Relaxed structures: RuNi3Si4

One point defect at a time was put into RuNi3Si4: Ni-on-Ru antisite; O interstitial. The perfect cell has 32 atoms. Its lattice was held, and the atoms relaxed.

A neutral Ni-on-Ru antisite in RuNi3Si4 (R3), 32-atom cell, relaxed in r2SCAN:
{"group": "R3", "cell": {"a": 12.711, "c": 7.905}, "sites": [["Ni", "3a", 0, 0, 0.6502], ["Ni", "9b", 0.0518, 0.1991, 0.4534], ["Ni", "9b", 0.0545, 0.7036, 0.4488], ["Ni", "9b", 0.129, 0.0158, 0.1176], ["Ni", "9b", 0.1558, 0.4523, 0.4453], ["Ru", "9b", 0.1659, 0.3338, 0.9777], ["Si", "3a", 0, 0, 0.349], ["Si", "9b", 0.0002, 0.4996, 0.3397], ["Si", "9b", 0.0156, 0.3829, 0.8887], ["Si", "9b", 0.0178, 0.8857, 0.8884], ["Si", "9b", 0.0342, 0.8161, 0.2218], ["Si", "9b", 0.1845, 0.7157, 0.2189]]}

A neutral Ni-on-Ru antisite in RuNi3Si4 (R3), 32-atom cell, relaxed in PBEsol:
{"group": "R3", "cell": {"a": 12.71, "c": 7.9}, "sites": [["Ni", "3a", 0, 0, 0.6501], ["Ni", "9b", 0.0519, 0.1992, 0.4532], ["Ni", "9b", 0.0546, 0.7034, 0.4487], ["Ni", "9b", 0.1291, 0.016, 0.1175], ["Ni", "9b", 0.1556, 0.4523, 0.4456], ["Ru", "9b", 0.166, 0.3339, 0.9782], ["Si", "3a", 0, 0, 0.3484], ["Si", "9b", 0.0002, 0.4996, 0.3398], ["Si", "9b", 0.0159, 0.3832, 0.8888], ["Si", "9b", 0.0182, 0.8857, 0.8883], ["Si", "9b", 0.0341, 0.8157, 0.2214], ["Si", "9b", 0.1848, 0.7158, 0.219]]}

A neutral O interstitial in RuNi3Si4 (R3), 32-atom cell, relaxed in r2SCAN:
33
Lattice="0 7.3386 2.6349 6.3554 -3.6693 2.6349 6.3554 3.6693 -2.6349" pbc="T T T"
Si 5.37 2.429 -1.697
Si 9.582 1.914 -0.118
Si 3.216 1.934 -0.037
Si 6.28 7.23 -0.03
Ru 6.333 3.745 0.18
Si 8.597 4.271 0.816
Si 4.676 5.378 0.826
Si 5.406 -1.216 0.922
Si 1.515 -0.202 0.858
Si 7.92 -0.214 0.859
Si 5.75 1.526 0.921
Si 12.082 1.489 0.884
Si 2.234 4.169 0.875
Si 8.887 6.987 0.89
Si 11.132 5.332 0.95
Si 2.57 7.148 1.1
Ni 8.042 1.871 1.483
Ni 10.171 0.435 1.685
Ni 3.809 0.455 1.686
Ni 1.652 2.016 1.722
Ni 10.409 3.125 1.71
Ni 6.97 5.953 1.706
Ni 11.107 7.572 1.722
Ni 7.28 8.591 1.726
Ni 4.143 3.094 1.798
Ni 4.812 7.57 1.803
Ni 7.342 -2.223 1.89
Ni 0.516 5.588 1.999
Si 6.159 3.963 2.577
Ru 3.174 5.527 2.749
Ru 6.341 0.024 2.829
Ru 9.528 5.525 2.808
O 7.476 2.977 3.017

A neutral O interstitial in RuNi3Si4 (R3), 32-atom cell, relaxed in PBEsol (doubtful: this method may have relaxed the cell to another structure than the given one):
33
Lattice="0 7.338 2.6333 6.3549 -3.669 2.6333 6.3549 3.669 -2.6333" pbc="T T T"
Si 5.376 2.441 -1.721
Si 7.924 3.462 -1.711
Ni 7.283 1.262 -0.885
Si 3.234 1.853 -0.061
Si 9.547 1.881 -0.142
Si 6.287 7.221 -0.039
Ru 6.353 3.698 0.209
Si 12.117 1.443 0.837
Si 2.206 4.254 0.839
Si 4.725 5.364 0.809
Si 2.695 6.97 0.836
Si 5.412 -1.255 0.926
Si 7.939 -0.222 0.854
Si 5.759 1.52 0.95
Si 8.574 4.259 0.866
Si 8.861 6.994 0.868
Ni 8.064 1.893 1.519
Ni 10.429 3.088 1.641
Ni 3.805 0.438 1.723
Ni 10.192 0.422 1.668
Ni 1.644 2.022 1.722
Ni 4.039 3.109 1.698
Ni 6.963 5.938 1.698
Ni 10.992 7.564 1.717
Ni 4.841 7.563 1.807
Ni 7.424 -2.199 1.931
Ni 0.54 5.558 2.013
Si 6.043 3.94 2.546
Ru 3.167 5.546 2.719
Ru 6.345 0.037 2.81
Ru 9.546 5.511 2.792
O 7.344 3.376 3.457
Si 4.791 1.686 3.557
